Relaxed structures: Sn

The crystal structure of Sn was changed from β-tin to bcc, diamond, fcc or hcp. The composition was held, and the atoms and the lattice relaxed within each structure's symmetry.

Sn (I41/amd), relaxed in PBE+D2 (Quantum ESPRESSO):
{"group": "I4_1/amd", "origin": 2, "cell": {"a": 5.781, "c": 3.232}, "sites": [["Sn", "4a", 0, 0.25, 0.875]]}

Sn (Im-3m), unstable to distortion according to a learned potential, relaxed in PBE (VASP):
{"group": "Im-3m", "cell": {"a": 3.809}, "sites": [["Sn", "2a", 0, 0, 0]]}

Sn (Im-3m), unstable to distortion according to a learned potential, relaxed in PBE+D2 (Quantum ESPRESSO):
{"group": "Im-3m", "cell": {"a": 3.808}, "sites": [["Sn", "2a", 0, 0, 0]]}

Sn (Fd-3m), relaxed in PBE+D2 (Quantum ESPRESSO):
{"group": "Fd-3m", "origin": 2, "cell": {"a": 6.51}, "sites": [["Sn", "8a", 0.125, 0.125, 0.125]]}

Sn (Fm-3m), relaxed in PBE+D2 (Quantum ESPRESSO):
{"group": "Fm-3m", "cell": {"a": 4.904}, "sites": [["Sn", "4a", 0, 0, 0]]}

Sn (P63/mmc), relaxed in PBE (VASP):
{"group": "P6_3/mmc", "cell": {"a": 3.434, "c": 5.432}, "sites": [["Sn", "2c", "1/3", "2/3", 0.25]]}

Sn (P63/mmc), relaxed in PBE+D2 (Quantum ESPRESSO):
{"group": "P6_3/mmc", "cell": {"a": 3.488, "c": 5.501}, "sites": [["Sn", "2c", "1/3", "2/3", 0.25]]}
